Relaxed structures: ZnSnBi2

In ZnSnBi2, every Zn atom was replaced by Mg or Hg. Each began in the structure of ZnSnBi2, and the atoms and the lattice relaxed within its symmetry.

ZnSnBi2 (R3m), relaxed in r2SCAN+rVV10 (VASP):
{"group": "R3m", "cell": {"a": 4.603, "c": 22.264}, "sites": [["Bi", "3a", 0, 0, 0.5132], ["Bi", "3a", 0, 0, 0.9909], ["Sn", "3a", 0, 0, 0.383], ["Zn", "3a", 0, 0, 0.8629]]}

ZnSnBi2 (R3m), relaxed in PBE (SIESTA):
{"group": "R3m", "cell": {"a": 4.718, "c": 22.676}, "sites": [["Bi", "3a", 0, 0, 0.0087], ["Bi", "3a", 0, 0, 0.4866], ["Sn", "3a", 0, 0, 0.6173], ["Zn", "3a", 0, 0, 0.1374]]}

MgSnBi2 (R3m), relaxed in PBEsol (GPAW):
{"group": "R3m", "cell": {"a": 4.61, "c": 19.998}, "sites": [["Bi", "3a", 0, 0, 0.5525], ["Bi", "3a", 0, 0, 0.9879], ["Mg", "3a", 0, 0, 0.8114], ["Sn", "3a", 0, 0, 0.3982]]}

MgSnBi2 (R3m), relaxed in PBE (SIESTA):
{"group": "R3m", "cell": {"a": 4.722, "c": 20.359}, "sites": [["Bi", "3a", 0, 0, 0.0115], ["Bi", "3a", 0, 0, 0.4484], ["Mg", "3a", 0, 0, 0.1877], ["Sn", "3a", 0, 0, 0.6024]]}

HgSnBi2 (R3m), unstable to distortion according to a learned potential, relaxed in PBEsol (GPAW):
{"group": "R3m", "cell": {"a": 4.797, "c": 22.628}, "sites": [["Bi", "3a", 0, 0, 0.5102], ["Bi", "3a", 0, 0, 0.9957], ["Hg", "3a", 0, 0, 0.8626], ["Sn", "3a", 0, 0, 0.3815]]}

HgSnBi2 (R3m), unstable to distortion according to a learned potential, relaxed in r2SCAN+rVV10 (VASP):
{"group": "R3m", "cell": {"a": 4.815, "c": 22.615}, "sites": [["Bi", "3a", 0, 0, 0.5113], ["Bi", "3a", 0, 0, 0.996], ["Hg", "3a", 0, 0, 0.8604], ["Sn", "3a", 0, 0, 0.3823]]}
